Relaxed structures: SnS

A uniaxial stress strained SnS along [010]. Positive strain is tensile. The atoms and the rest of the lattice relaxed, so that the only stress is the imposed one.

SnS (Pnma), relaxed in LDA (SIESTA) (doubtful: it relaxed to a cell whose proportions differ from the given one's by over 8%):
{"group": "Pnma", "cell": {"a": 11.059, "b": 3.997, "c": 4.151}, "sites": [["S", "4c", 0.1453, 0.75, 0.5316], ["Sn", "4c", 0.1173, 0.25, 0.1021]]}

SnS (Pnma), -0.75% uniaxial strain along [010], relaxed in HSE06 (our DFT code):
{"group": "Pnma", "cell": {"a": 11.395, "b": 3.936, "c": 4.519}, "sites": [["S", "4c", 0.1526, 0.75, 0.5148], ["Sn", "4c", 0.1218, 0.25, 0.134]]}

SnS (Pnma), -0.75% uniaxial strain along [010], relaxed in PBEsol (our DFT code):
{"group": "Pnma", "cell": {"a": 11.137, "b": 3.957, "c": 4.259}, "sites": [["S", "4c", 0.1475, 0.75, 0.5238], ["Sn", "4c", 0.1187, 0.25, 0.1112]]}

SnS (Pnma), -0.75% uniaxial strain along [010], relaxed in r2SCAN (our DFT code):
{"group": "Pnma", "cell": {"a": 11.377, "b": 3.929, "c": 4.585}, "sites": [["S", "4c", 0.1525, 0.75, 0.5119], ["Sn", "4c", 0.1212, 0.25, 0.1367]]}

SnS (Pnma), -0.75% uniaxial strain along [010], relaxed in SCAN+rVV10 (VASP):
{"group": "Pnma", "cell": {"a": 11.25, "b": 3.921, "c": 4.45}, "sites": [["S", "4c", 0.1521, 0.75, 0.5034], ["Sn", "4c", 0.1185, 0.25, 0.114]]}

SnS (Pnma), -0.75% uniaxial strain along [010], relaxed in LDA (SIESTA) (doubtful: it relaxed to a cell whose proportions differ from the given one's by over 8%):
{"group": "Pnma", "cell": {"a": 11.06, "b": 3.965, "c": 4.176}, "sites": [["S", "4c", 0.1453, 0.75, 0.5334], ["Sn", "4c", 0.117, 0.25, 0.1055]]}

SnS (Pnma), -1.5% uniaxial strain along [010], relaxed in HSE06 (our DFT code):
{"group": "Pnma", "cell": {"a": 11.395, "b": 3.906, "c": 4.555}, "sites": [["S", "4c", 0.1526, 0.75, 0.5164], ["Sn", "4c", 0.1216, 0.25, 0.1374]]}

SnS (Pnma), -1.5% uniaxial strain along [010], relaxed in PBEsol (our DFT code):
{"group": "Pnma", "cell": {"a": 11.134, "b": 3.927, "c": 4.288}, "sites": [["S", "4c", 0.1475, 0.75, 0.5255], ["Sn", "4c", 0.1184, 0.25, 0.1148]]}

SnS (Pnma), -1.5% uniaxial strain along [010], relaxed in r2SCAN (our DFT code):
{"group": "Pnma", "cell": {"a": 11.382, "b": 3.899, "c": 4.621}, "sites": [["S", "4c", 0.1525, 0.75, 0.5134], ["Sn", "4c", 0.1212, 0.25, 0.1397]]}

SnS (Pnma), -1.5% uniaxial strain along [010], relaxed in LDA (SIESTA) (doubtful: it relaxed to a cell whose proportions differ from the given one's by over 8%):
{"group": "Pnma", "cell": {"a": 11.062, "b": 3.935, "c": 4.2}, "sites": [["S", "4c", 0.1454, 0.75, 0.5352], ["Sn", "4c", 0.1167, 0.25, 0.1085]]}

SnS (Pnma), -2.25% uniaxial strain along [010], relaxed in HSE06 (our DFT code):
{"group": "Pnma", "cell": {"a": 11.397, "b": 3.876, "c": 4.591}, "sites": [["S", "4c", 0.1526, 0.75, 0.518], ["Sn", "4c", 0.1215, 0.25, 0.1407]]}

SnS (Pnma), -2.25% uniaxial strain along [010], relaxed in PBEsol (our DFT code):
{"group": "Pnma", "cell": {"a": 11.134, "b": 3.897, "c": 4.317}, "sites": [["S", "4c", 0.1476, 0.75, 0.5272], ["Sn", "4c", 0.1182, 0.25, 0.1183]]}

SnS (Pnma), -2.25% uniaxial strain along [010], relaxed in r2SCAN (our DFT code):
{"group": "Pnma", "cell": {"a": 11.385, "b": 3.87, "c": 4.657}, "sites": [["S", "4c", 0.1525, 0.75, 0.515], ["Sn", "4c", 0.1211, 0.25, 0.1428]]}

SnS (Pnma), -2.25% uniaxial strain along [010], relaxed in SCAN+rVV10 (VASP):
{"group": "Pnma", "cell": {"a": 11.176, "b": 3.862, "c": 4.558}, "sites": [["S", "4c", 0.1506, 0.75, 0.5141], ["Sn", "4c", 0.1182, 0.25, 0.1323]]}

SnS (Pnma), -2.25% uniaxial strain along [010], relaxed in LDA (SIESTA) (doubtful: it relaxed to a cell whose proportions differ from the given one's by over 8%):
{"group": "Pnma", "cell": {"a": 11.064, "b": 3.905, "c": 4.225}, "sites": [["S", "4c", 0.1454, 0.75, 0.5371], ["Sn", "4c", 0.1165, 0.25, 0.1119]]}

SnS (Pnma), -2.25% uniaxial strain along [010], other dimensions held, relaxed in HSE06 (our DFT code):
{"group": "Pnma", "cell": {"a": 11.392, "b": 3.876, "c": 4.485}, "sites": [["S", "4c", 0.1523, 0.75, 0.5195], ["Sn", "4c", 0.1212, 0.25, 0.1324]]}

SnS (Pnma), -2.25% uniaxial strain along [010], other dimensions held, relaxed in PBEsol (our DFT code):
{"group": "Pnma", "cell": {"a": 11.136, "b": 3.897, "c": 4.233}, "sites": [["S", "4c", 0.1475, 0.75, 0.5269], ["Sn", "4c", 0.1183, 0.25, 0.1076]]}

SnS (Pnma), -2.25% uniaxial strain along [010], other dimensions held, relaxed in r2SCAN (our DFT code):
{"group": "Pnma", "cell": {"a": 11.387, "b": 3.87, "c": 4.547}, "sites": [["S", "4c", 0.1522, 0.75, 0.516], ["Sn", "4c", 0.1208, 0.25, 0.1343]]}

SnS (Pnma), -2.25% uniaxial strain along [010], other dimensions held, relaxed in SCAN+rVV10 (VASP):
{"group": "Pnma", "cell": {"a": 11.16, "b": 3.862, "c": 4.482}, "sites": [["S", "4c", 0.1505, 0.75, 0.5184], ["Sn", "4c", 0.1175, 0.25, 0.1309]]}

SnS (Pnma), -2.25% uniaxial strain along [010], other dimensions held, relaxed in LDA (SIESTA) (doubtful: it relaxed to a cell whose proportions differ from the given one's by over 8%):
{"group": "Pnma", "cell": {"a": 11.054, "b": 3.905, "c": 4.152}, "sites": [["S", "4c", 0.1455, 0.75, 0.5357], ["Sn", "4c", 0.1165, 0.25, 0.1016]]}
